Relaxed structures: KMgF3

One point defect at a time was put into KMgF3: F vacancy; K vacancy; Li interstitial. The perfect cell has 40 atoms. Its lattice was held, and the atoms relaxed.

KMgF3 (Pm-3m), relaxed in r2SCAN+rVV10 (our DFT code):
{"group": "Pm-3m", "cell": {"a": 3.962}, "sites": [["F", "3d", 0, 0, 0.5], ["K", "1b", 0.5, 0.5, 0.5], ["Mg", "1a", 0, 0, 0]]}

A neutral F vacancy in KMgF3 (Pm-3m), 40-atom cell, spin-polarized, relaxed in r2SCAN+rVV10 (our DFT code):
{"group": "P4/mmm", "cell": {"a": 7.925, "c": 7.925}, "sites": [["F", "1b", 0, 0, 0.5], ["F", "1c", 0.5, 0.5, 0], ["F", "1d", 0.5, 0.5, 0.5], ["F", "2e", 0, 0.5, 0.5], ["F", "2f", 0, 0.5, 0], ["F", "8s", 0, 0.2503, 0.2506], ["F", "8t", 0.2502, 0.5, 0.2502], ["K", "4j", 0.2534, 0.2534, 0], ["K", "4k", 0.2497, 0.2497, 0.5], ["Mg", "2g", 0, 0, 0.2495], ["Mg", "2h", 0.5, 0.5, 0.2508], ["Mg", "4i", 0, 0.5, 0.25]]}

A neutral K vacancy in KMgF3 (Pm-3m), 40-atom cell, spin-polarized, relaxed in r2SCAN+rVV10 (our DFT code):
{"group": "Pm-3m", "cell": {"a": 7.925}, "sites": [["F", "12i", 0, 0.2563, 0.2563], ["F", "12j", 0.251, 0.251, 0.5], ["K", "1b", 0.5, 0.5, 0.5], ["K", "3c", 0, 0.5, 0.5], ["K", "3d", 0, 0, 0.5], ["Mg", "8g", 0.2475, 0.2475, 0.2475]]}

A neutral Li interstitial in KMgF3 (Pm-3m), 40-atom cell, spin-polarized, relaxed in r2SCAN (our DFT code):
{"group": "P4/mmm", "cell": {"a": 7.962, "c": 7.962}, "sites": [["F", "4l", 0, 0.2319, 0], ["F", "4m", 0, 0.2522, 0.5], ["F", "4n", 0.2444, 0.5, 0], ["F", "4o", 0.251, 0.5, 0.5], ["F", "8r", 0.2482, 0.2482, 0.25], ["K", "2g", 0, 0, 0.2947], ["K", "2h", 0.5, 0.5, 0.252], ["K", "4i", 0, 0.5, 0.2532], ["Li", "1a", 0, 0, 0], ["Mg", "4j", 0.2534, 0.2534, 0], ["Mg", "4k", 0.2533, 0.2533, 0.5]]}

A neutral Li interstitial in KMgF3 (Pm-3m), 40-atom cell, spin-polarized, relaxed in PBEsol (VASP):
{"group": "P4/mmm", "cell": {"a": 7.969, "c": 7.969}, "sites": [["F", "4l", 0, 0.2324, 0], ["F", "4m", 0, 0.252, 0.5], ["F", "4n", 0.2444, 0.5, 0], ["F", "4o", 0.2509, 0.5, 0.5], ["F", "8r", 0.2481, 0.2481, 0.25], ["K", "2g", 0, 0, 0.296], ["K", "2h", 0.5, 0.5, 0.2522], ["K", "4i", 0, 0.5, 0.2532], ["Li", "1a", 0, 0, 0], ["Mg", "4j", 0.2534, 0.2534, 0], ["Mg", "4k", 0.2534, 0.2534, 0.5]]}

A neutral Li interstitial in KMgF3 (Pm-3m), 40-atom cell, spin-polarized, relaxed in r2SCAN+rVV10 (our DFT code):
{"group": "P4/mmm", "cell": {"a": 7.925, "c": 7.925}, "sites": [["F", "4l", 0, 0.2324, 0], ["F", "4m", 0, 0.2523, 0.5], ["F", "4n", 0.2444, 0.5, 0], ["F", "4o", 0.2509, 0.5, 0.5], ["F", "8r", 0.2479, 0.2479, 0.25], ["K", "2g", 0, 0, 0.2942], ["K", "2h", 0.5, 0.5, 0.252], ["K", "4i", 0, 0.5, 0.253], ["Li", "1a", 0, 0, 0], ["Mg", "4j", 0.2534, 0.2534, 0], ["Mg", "4k", 0.2532, 0.2532, 0.5]]}
